Relaxed structures: Co2NBr

In Co2NBr, every Br atom was replaced by Cl or I. Each began in the structure of Co2NBr, and the atoms and the lattice relaxed within its symmetry.

Co2NCl (P3m1), held on the lattice of Co2NBr, spin-polarized, relaxed in PBEsol (GPAW) (doubtful):
{"group": "P3m1", "cell": {"a": 3.216, "c": 6.03}, "sites": [["Cl", "1b", "1/3", "2/3", 0.8472], ["Co", "1a", 0, 0, 0.0935], ["Co", "1b", "1/3", "2/3", 0.4308], ["N", "1a", 0, 0, 0.3892]]}
